Crystal record: Rb2Ag2HfS4 (C222)

The starting structure is a calculated one, made by putting other elements into a structure from the Materials Project or the Crystallography Open Database and relaxing it with the learned potential PET-OMat.

VASP relaxed the cell in r2SCAN, with PBE PAW potentials (S, Rb_sv, Ag, Hf_pv), a 520 eV cutoff, Gaussian smearing of 0.02 eV. That geometry also served for G0W0@HSE06 (VASP). A copy was also relaxed with PBEsol (VASP).

Computing times, on virtual CPUs of a shared Intel Xeon server
Method | k-points | One run
r2SCAN (VASP) | 4×4×4 | 5.3 min on 1 CPU
PBEsol (VASP) | 4×4×4 | 2.5 min on 1 CPU
revTPSS (VASP) | 4×4×4 | 6.2 min on 1 CPU
rMS-RPBEl (VASP) | 4×4×4 | 4.5 min on 2 CPUs
HSE06 (VASP) | 3×3×3 | 3.6 min on 16 CPUs
TPSSh (VASP) | 3×3×3 | 4.8 min on 16 CPUs
G0W0@HSE06 (VASP) | 2×2×2 | 23 min on 16 CPUs
evGW0@PBEsol (VASP) | 2×2×2 | 33 min on 16 CPUs
One run is the wall time to compute the 9-atom cell from scratch, at fixed geometry with those k-points, plus any analysis of its bands, orbitals and charges, which differs between methods. Semilocal runs correct the energies, forces and stresses of HSE06 (VASP) and TPSSh (VASP) for a coarse k-mesh, and a single run's time leaves them out.

The G0W0@HSE06 gap is rough, as its basis and k-mesh aren't fully converged. The formation energy's elemental references include the S8 molecule.

The crystal is orthorhombic (C222). Its primitive cell in POSCAR format:
Rb2Ag2HfS4
1.0
3.0411 -6.7491 0
3.0411 6.7491 0
0 0 6.0566
S Rb Ag Hf
4 2 2 1
Direct
0.8305 0.619 0.7755
0.1695 0.381 0.7755
0.619 0.8305 0.2245
0.381 0.1695 0.2245
0 0.5 0.2676
0.5 0 0.7324
0 0 0
0.5 0.5 0.5
0.5 0.5 0

Band gap (eV): r2SCAN gives 2.30, G0W0@HSE06 gives 3.37, PBEsol gives 1.87
Formation energy (eV/atom): r2SCAN gives −1.217, PBEsol gives −1.052
Volume per atom (Å³): r2SCAN gives 27.62, PBEsol gives 26.37
Mean static permittivity: PBEsol gives 9.9

In r2SCAN the gap is indirect; the valence edge is mainly S p and Ag d; the conduction edge is mainly Ag s and S s. The self-consistent evGW0@PBEsol in the program VASP gives a band gap of 3.13 eV. rMS-RPBEl in the program VASP disagrees on the volume per atom, giving 29.59 Å³.

At 0 K, PBEsol finds no imaginary vibration at the zone centre, though the machine-learned potential MACE-MPA-0 finds almost no stiffness against one strain.